Relaxed structures: ZnCN2

In ZnCN2, a fraction x of the N atoms was replaced by P. Every composition used one cell of 16 atoms with 8 of these sites, and the atoms and the lattice relaxed.

ZnCN2 (I-42d), relaxed in HSE06 (VASP):
{"group": "I-42d", "cell": {"a": 8.957, "c": 5.378}, "sites": [["C", "8d", 0.0721, 0.25, 0.625], ["N", "16e", 0.0753, 0.1905, 0.8293], ["Zn", "8d", 0.0459, 0.75, 0.125]]}

Zn4C4PN7 (P1), relaxed in PBEsol (VASP):
16
Lattice="-4.7478 4.6751 2.6976 4.6516 -4.7728 2.6974 4.4733 4.4968 -2.8564" pbc="T T T"
C 2.162 5.156 -1.037
N 3.756 1.787 -0.598
P 1.017 4.924 0.153
C 3.793 2.315 0.512
Zn 0.125 7.031 0.518
Zn -0.36 2.411 0.64
N 7.536 0.506 0.698
N 1.801 -0.711 0.977
N 3.765 2.84 1.627
N 5.362 -3.133 1.809
Zn 2.186 3.987 1.89
C 2.298 -0.796 2.102
Zn -2.47 5.023 2.051
N 0.659 2.685 2.325
N 2.776 -0.94 3.232
C 0.611 2.109 3.41

Zn4C4PN7 (P1), relaxed in r2SCAN (VASP):
16
Lattice="-4.7514 4.6897 2.7117 4.6413 -4.7919 2.6945 4.4824 4.5199 -2.877" pbc="T T T"
C 2.195 5.169 -1.042
N 3.759 1.802 -0.613
P 1.053 4.968 0.146
C 3.797 2.326 0.494
Zn 0.135 7.065 0.513
Zn -0.374 2.422 0.632
N 7.561 0.477 0.698
N 1.79 -0.687 0.989
N 3.771 2.849 1.604
N 5.329 -3.145 1.784
Zn 2.182 3.988 1.886
C 2.28 -0.79 2.111
Zn -2.483 5.05 2.061
N 0.65 2.691 2.327
N 2.743 -0.956 3.24
C 0.59 2.113 3.405

ZnCPN (Fdd2), unstable to distortion according to a learned potential, relaxed in PBEsol (VASP):
{"group": "Fdd2", "cell": {"a": 12.508, "b": 15.801, "c": 5.784}, "sites": [["C", "16b", 0.0974, 0.3326, 0.1023], ["N", "16b", 0.0733, 0.3631, 0.9165], ["P", "16b", 0.1228, 0.0387, 0.105], ["Zn", "16b", 0.094, 0.1436, 0.3762]]}

ZnCPN (Fdd2), unstable to distortion according to a learned potential, relaxed in r2SCAN (VASP):
{"group": "Fdd2", "cell": {"a": 12.425, "b": 15.878, "c": 5.836}, "sites": [["C", "16b", 0.096, 0.3372, 0.1016], ["N", "16b", 0.0763, 0.3667, 0.9161], ["P", "16b", 0.1101, 0.2952, 0.3607], ["Zn", "16b", 0.0958, 0.1489, 0.3716]]}

Zn2C2P3N (Cc), relaxed in PBEsol (VASP):
{"group": "Cc", "cell": {"a": 5.997, "b": 13.824, "c": 7.95, "beta": 105.24}, "sites": [["C", "4a", 0.1787, 0.4807, 0.3541], ["C", "4a", 0.3051, 0.2185, 0.1556], ["N", "4a", 0.1405, 0.1899, 0.2046], ["P", "4a", 0.0163, 0.2369, 0.5776], ["P", "4a", 0.427, 0.0568, 0.7378], ["P", "4a", 0.4277, 0.4737, 0.9598], ["Zn", "4a", 0.1069, 0.0443, 0.2341], ["Zn", "4a", 0.3978, 0.2261, 0.7763]]}

Zn2C2P3N (Cc), relaxed in r2SCAN (VASP):
{"group": "Cc", "cell": {"a": 6.013, "b": 13.974, "c": 8.039, "beta": 104.81}, "sites": [["C", "4a", 0.1699, 0.4756, 0.3445], ["C", "4a", 0.3107, 0.2131, 0.1651], ["N", "4a", 0.1457, 0.1861, 0.2129], ["P", "4a", 0.0262, 0.2478, 0.5894], ["P", "4a", 0.4194, 0.4822, 0.9461], ["P", "4a", 0.4226, 0.0623, 0.7304], ["Zn", "4a", 0.1029, 0.0399, 0.2254], ["Zn", "4a", 0.4027, 0.2307, 0.7864]]}

ZnCP2 (I-42d), relaxed in PBEsol (VASP):
{"group": "I-42d", "cell": {"a": 10.891, "c": 6.366}, "sites": [["C", "8d", 0.0766, 0.25, 0.625], ["P", "16e", 0.0773, 0.1725, 0.8446], ["Zn", "8d", 0.0428, 0.75, 0.125]]}

ZnCP2 (I-42d), relaxed in r2SCAN (VASP):
{"group": "I-42d", "cell": {"a": 10.943, "c": 6.404}, "sites": [["C", "8d", 0.0763, 0.25, 0.625], ["P", "16e", 0.0783, 0.1761, 0.845], ["Zn", "8d", 0.0446, 0.75, 0.125]]}
